Zn3HgS3Se (Pm)

This crystal was derived from Cd3HgS3Se (Pm; itself made from CdS by substitution) by replacing Cd by Zn.

VASP relaxed the cell in PBEsol, with PBE PAW potentials (S, Zn, Se, Hg), a 500 eV cutoff, Gaussian smearing of 0.02 eV. A copy was also relaxed with the machine-learned potential PET-OMat-S+D3(BJ).

Computing times, on virtual CPUs of a shared server
Method | k-points | One run
PBEsol (VASP) | 4×6×3 | 1.8 min on 1 CPU
PET-OMat-S+D3(BJ) | n/a | under 1 s on 1 CPU
One run is the wall time to compute the 8-atom cell from scratch, at fixed geometry with those k-points, plus any analysis of its bands, orbitals and charges, which differs between methods.

Spin-orbit coupling is left out of the properties listed below, though the crystal holds Hg. The formation energy's elemental references include the S8 molecule.

The crystal is monoclinic (Pm). Its primitive cell in fractional coordinates:
a, b, c = 6.454, 3.89, 6.829 Å; α, β, γ = 90°, 89.56°, 90°
S 0.6293 0.5 0.8289
S 0.133 0 0.687
S 0.5977 0 0.3387
Se 0.141 0.5 0.1419
Zn 0.5158 0.5 0.1608
Zn 0.9918 0.5 0.8206
Zn 0.4969 0 0.6732
Hg 0.9865 0 0.3489

Hg has 2 S at 2.50 to 2.51 and 2 Se at 2.60 Å.

Property | PBEsol | PET-OMat-S+D3(BJ)
Band gap (eV) | 0.61 | n/a
Formation energy (eV/atom) | −0.594 | −0.628
Volume per atom (Å³) | 21.43 | 21.71
Bulk modulus (GPa) | n/a | 66
Harmonic-mean electron mass (m_e) | 0.101 | n/a
Harmonic-mean hole mass (m_e) | 0.25 | n/a

In PBEsol the gap is direct; the conduction edge is mainly Zn s and S s.

At 0 K, PET-OMat-S+D3(BJ) finds no imaginary vibration in a supercell of 64 atoms.